Relaxed structures: HfCrRuAl

Biaxial strain was applied to HfCrRuAl in the (111) plane. Positive strain is tensile. The atoms and the rest of the lattice relaxed, so that the only stress is the imposed one.

HfCrRuAl (F-43m), spin-polarized, relaxed in r2SCAN-L (VASP):
{"group": "F-43m", "cell": {"a": 6.282}, "sites": [["Al", "4b", 0, 0, 0.5], ["Cr", "4d", 0.25, 0.25, 0.75], ["Hf", "4a", 0, 0, 0], ["Ru", "4c", 0.25, 0.25, 0.25]]}

HfCrRuAl (F-43m), +0.8% biaxial strain in the (111) plane, spin-polarized, relaxed in r2SCAN (our DFT code):
{"group": "R3m", "cell": {"a": 4.475, "c": 10.83}, "sites": [["Al", "3a", 0, 0, 0.4997], ["Cr", "3a", 0, 0, 0.7497], ["Hf", "3a", 0, 0, 0.0002], ["Ru", "3a", 0, 0, 0.2504]]}

HfCrRuAl (F-43m), +0.8% biaxial strain in the (111) plane, spin-polarized, relaxed in PBEsol (VASP):
{"group": "R3m", "cell": {"a": 4.433, "c": 10.722}, "sites": [["Al", "3a", 0, 0, 0.4998], ["Cr", "3a", 0, 0, 0.7497], ["Hf", "3a", 0, 0, 0.0002], ["Ru", "3a", 0, 0, 0.2503]]}

HfCrRuAl (F-43m), +1.6% biaxial strain in the (111) plane, spin-polarized, relaxed in r2SCAN (our DFT code):
{"group": "R3m", "cell": {"a": 4.51, "c": 10.789}, "sites": [["Al", "3a", 0, 0, 0.5007], ["Cr", "3a", 0, 0, 0.2506], ["Hf", "3a", 0, 0, 0.9995], ["Ru", "3a", 0, 0, 0.7493]]}

HfCrRuAl (F-43m), +1.6% biaxial strain in the (111) plane, spin-polarized, relaxed in PBEsol (VASP):
{"group": "R3m", "cell": {"a": 4.468, "c": 10.675}, "sites": [["Al", "3a", 0, 0, 0.5005], ["Cr", "3a", 0, 0, 0.2505], ["Hf", "3a", 0, 0, 0.9997], ["Ru", "3a", 0, 0, 0.7493]]}

HfCrRuAl (F-43m), +2.4% biaxial strain in the (111) plane, spin-polarized, relaxed in r2SCAN (our DFT code):
{"group": "R3m", "cell": {"a": 4.546, "c": 10.75}, "sites": [["Al", "3a", 0, 0, 0.499], ["Cr", "3a", 0, 0, 0.7492], ["Hf", "3a", 0, 0, 0.0008], ["Ru", "3a", 0, 0, 0.2511]]}

HfCrRuAl (F-43m), +2.4% biaxial strain in the (111) plane, spin-polarized, relaxed in PBEsol (VASP):
{"group": "R3m", "cell": {"a": 4.504, "c": 10.632}, "sites": [["Al", "3a", 0, 0, 0.4993], ["Cr", "3a", 0, 0, 0.7492], ["Hf", "3a", 0, 0, 0.0005], ["Ru", "3a", 0, 0, 0.251]]}

HfCrRuAl (F-43m), +2.4% biaxial strain in the (111) plane, other dimensions held, spin-polarized, relaxed in r2SCAN (our DFT code):
{"group": "R3m", "cell": {"a": 4.546, "c": 10.874}, "sites": [["Al", "3a", 0, 0, 0.4993], ["Cr", "3a", 0, 0, 0.7494], ["Hf", "3a", 0, 0, 0.0006], ["Ru", "3a", 0, 0, 0.2508]]}

HfCrRuAl (F-43m), +2.4% biaxial strain in the (111) plane, other dimensions held, spin-polarized, relaxed in PBEsol (VASP):
{"group": "R3m", "cell": {"a": 4.504, "c": 10.773}, "sites": [["Al", "3a", 0, 0, 0.4995], ["Cr", "3a", 0, 0, 0.7495], ["Hf", "3a", 0, 0, 0.0004], ["Ru", "3a", 0, 0, 0.2507]]}
